Relaxed structures: MgHg2ZnS4

In MgHg2ZnS4, every S atom was replaced by Se or Te. Each began in the structure of MgHg2ZnS4, and the atoms and the lattice relaxed within its symmetry.

MgHg2ZnS4 (R3m), relaxed in optB88-vdW (VASP):
{"group": "R3m", "cell": {"a": 4.07, "c": 40.136}, "sites": [["Hg", "3a", 0, 0, 0.2502], ["Hg", "3a", 0, 0, 0.7526], ["Mg", "3a", 0, 0, 0.9991], ["S", "3a", 0, 0, 0.0599], ["S", "3a", 0, 0, 0.3142], ["S", "3a", 0, 0, 0.5579], ["S", "3a", 0, 0, 0.8165], ["Zn", "3a", 0, 0, 0.4995]]}

MgHg2ZnS4 (R3m), relaxed in r2SCAN+D3(BJ)-ATM (our DFT code):
{"group": "R3m", "cell": {"a": 4.023, "c": 39.691}, "sites": [["Hg", "3a", 0, 0, 0.2472], ["Hg", "3a", 0, 0, 0.7501], ["Mg", "3a", 0, 0, 0.0007], ["S", "3a", 0, 0, 0.1834], ["S", "3a", 0, 0, 0.4421], ["S", "3a", 0, 0, 0.6864], ["S", "3a", 0, 0, 0.9395], ["Zn", "3a", 0, 0, 0.5005]]}

MgHg2ZnS4 (R3m), relaxed in HISS (our DFT code):
{"group": "R3m", "cell": {"a": 4.028, "c": 39.544}, "sites": [["Hg", "3a", 0, 0, 0.2496], ["Hg", "3a", 0, 0, 0.7524], ["Mg", "3a", 0, 0, 0.9994], ["S", "3a", 0, 0, 0.061], ["S", "3a", 0, 0, 0.3134], ["S", "3a", 0, 0, 0.5585], ["S", "3a", 0, 0, 0.8162], ["Zn", "3a", 0, 0, 0.4997]]}

MgHg2ZnSe4 (R3m), relaxed in r2SCAN+D3(BJ)-ATM (our DFT code):
{"group": "R3m", "cell": {"a": 4.217, "c": 41.424}, "sites": [["Hg", "3a", 0, 0, 0.2474], ["Hg", "3a", 0, 0, 0.7504], ["Mg", "3a", 0, 0, 0.0008], ["Se", "3a", 0, 0, 0.1835], ["Se", "3a", 0, 0, 0.4417], ["Se", "3a", 0, 0, 0.6866], ["Se", "3a", 0, 0, 0.939], ["Zn", "3a", 0, 0, 0.5006]]}

MgHg2ZnSe4 (R3m), relaxed in HISS (our DFT code):
{"group": "R3m", "cell": {"a": 4.22, "c": 41.335}, "sites": [["Hg", "3a", 0, 0, 0.2477], ["Hg", "3a", 0, 0, 0.7507], ["Mg", "3a", 0, 0, 0.0007], ["Se", "3a", 0, 0, 0.1839], ["Se", "3a", 0, 0, 0.4411], ["Se", "3a", 0, 0, 0.6869], ["Se", "3a", 0, 0, 0.9385], ["Zn", "3a", 0, 0, 0.5004]]}

MgHg2ZnTe4 (R3m), relaxed in optB88-vdW (VASP):
{"group": "R3m", "cell": {"a": 4.587, "c": 44.836}, "sites": [["Hg", "3a", 0, 0, 0.2478], ["Hg", "3a", 0, 0, 0.7509], ["Mg", "3a", 0, 0, 0.0007], ["Te", "3a", 0, 0, 0.184], ["Te", "3a", 0, 0, 0.4409], ["Te", "3a", 0, 0, 0.687], ["Te", "3a", 0, 0, 0.9381], ["Zn", "3a", 0, 0, 0.5005]]}

MgHg2ZnTe4 (R3m), relaxed in r2SCAN+D3(BJ)-ATM (our DFT code):
{"group": "R3m", "cell": {"a": 4.527, "c": 44.328}, "sites": [["Hg", "3a", 0, 0, 0.2487], ["Hg", "3a", 0, 0, 0.7525], ["Mg", "3a", 0, 0, 0.9995], ["Te", "3a", 0, 0, 0.0623], ["Te", "3a", 0, 0, 0.3124], ["Te", "3a", 0, 0, 0.559], ["Te", "3a", 0, 0, 0.816], ["Zn", "3a", 0, 0, 0.4995]]}

MgHg2ZnTe4 (R3m), relaxed in HISS (our DFT code):
{"group": "R3m", "cell": {"a": 4.527, "c": 44.311}, "sites": [["Hg", "3a", 0, 0, 0.2477], ["Hg", "3a", 0, 0, 0.7514], ["Mg", "3a", 0, 0, 0.0004], ["Te", "3a", 0, 0, 0.1843], ["Te", "3a", 0, 0, 0.4406], ["Te", "3a", 0, 0, 0.6879], ["Te", "3a", 0, 0, 0.9373], ["Zn", "3a", 0, 0, 0.5004]]}

MgHg2ZnSe4 (R3m), held on the lattice of MgHg2ZnS4, relaxed in HSE06 (our DFT code):
{"group": "R3m", "cell": {"a": 4.053, "c": 39.76}, "sites": [["Hg", "3a", 0, 0, 0.2473], ["Hg", "3a", 0, 0, 0.7498], ["Mg", "3a", 0, 0, 0.0011], ["Se", "3a", 0, 0, 0.1834], ["Se", "3a", 0, 0, 0.4417], ["Se", "3a", 0, 0, 0.6859], ["Se", "3a", 0, 0, 0.9395], ["Zn", "3a", 0, 0, 0.5014]]}

MgHg2ZnSe4 (R3m), held on the lattice of MgHg2ZnS4, relaxed in r2SCAN+D3(BJ)-ATM (our DFT code):
{"group": "R3m", "cell": {"a": 4.023, "c": 39.688}, "sites": [["Hg", "3a", 0, 0, 0.2504], ["Hg", "3a", 0, 0, 0.7533], ["Mg", "3a", 0, 0, 0.9989], ["Se", "3a", 0, 0, 0.0602], ["Se", "3a", 0, 0, 0.3141], ["Se", "3a", 0, 0, 0.5577], ["Se", "3a", 0, 0, 0.817], ["Zn", "3a", 0, 0, 0.4985]]}

MgHg2ZnSe4 (R3m), held on the lattice of MgHg2ZnS4, relaxed in HISS (our DFT code):
{"group": "R3m", "cell": {"a": 4.028, "c": 39.544}, "sites": [["Hg", "3a", 0, 0, 0.2472], ["Hg", "3a", 0, 0, 0.7499], ["Mg", "3a", 0, 0, 0.001], ["Se", "3a", 0, 0, 0.1834], ["Se", "3a", 0, 0, 0.4417], ["Se", "3a", 0, 0, 0.6861], ["Se", "3a", 0, 0, 0.9394], ["Zn", "3a", 0, 0, 0.5013]]}
